Monoclinic YSc4AlGaN7 from first principles

YSc4AlGaN7 was modelled from YSc4Al2N7 (Cm; itself made from ScN by substitution) by replacing 50% of the Al by Ga in an ordered pattern.

How was it computed?
PBEsol: plane-wave DFT (VASP), gave the structure
SevenNet-0: machine-learned potential, relaxed for itself
r2SCAN: meta-GGA DFT (VASP), relaxed for itself

Computing times, on virtual CPUs of a shared server
Method | k-points | One run
PBEsol (VASP) | 9×9×3 | 4.8 min on 2 CPUs
r2SCAN (VASP) | 9×9×3 | 3.3 min on 12 CPUs
SevenNet-0 | n/a | under 1 s on 1 CPU
One run is the wall time to compute the 14-atom cell from scratch, at fixed geometry with those k-points, plus any analysis of its bands, orbitals and charges, which differs between methods.

A review of the runs doubts the volume per atom and band gap from r2SCAN (VASP), as this method may have relaxed the cell to another structure than the given one.

Where are the atoms?
The crystal is monoclinic (Cm). Its primitive cell in POSCAR format:
YSc4AlGaN7
1.0
0.4741 -1.588 5.2317
0.4741 1.588 5.2317
-9.3602 0 0.0091
N Ga Al Sc Y
7 1 1 4 1
Direct
0.2313 0.2313 0.3676
0.7889 0.7889 0.6328
0.3496 0.3496 0.9234
0.9295 0.9295 0.2356
0.4981 0.4981 0.4903
0.0727 0.0727 0.7769
0.6485 0.6485 0.0881
0.5599 0.5599 0.2885
0.8543 0.8543 0.4284
0.1428 0.1428 0.5584
0.7152 0.7152 0.8467
0.2819 0.2819 0.1573
0.429 0.429 0.7018
0.9983 0.9983 0.0043

What does the calculation predict?
Band gap (eV): PBEsol gives 0.31, r2SCAN gives 1.00
Formation energy (eV/atom): PBEsol gives −1.594, SevenNet-0 gives −1.494
Volume per atom (Å³): PBEsol gives 11.11, SevenNet-0 gives 11.38, r2SCAN gives 11.54
Harmonic-mean electron mass (m_e): PBEsol gives 0.317

In PBEsol the gap is indirect; the valence edge is mainly N p; the conduction edge is mainly Sc d and Y d.

What is known of its stability?
At 0 K, SevenNet-0 finds it unstable, with imaginary vibration at the zone centre (down to 81i cm⁻¹).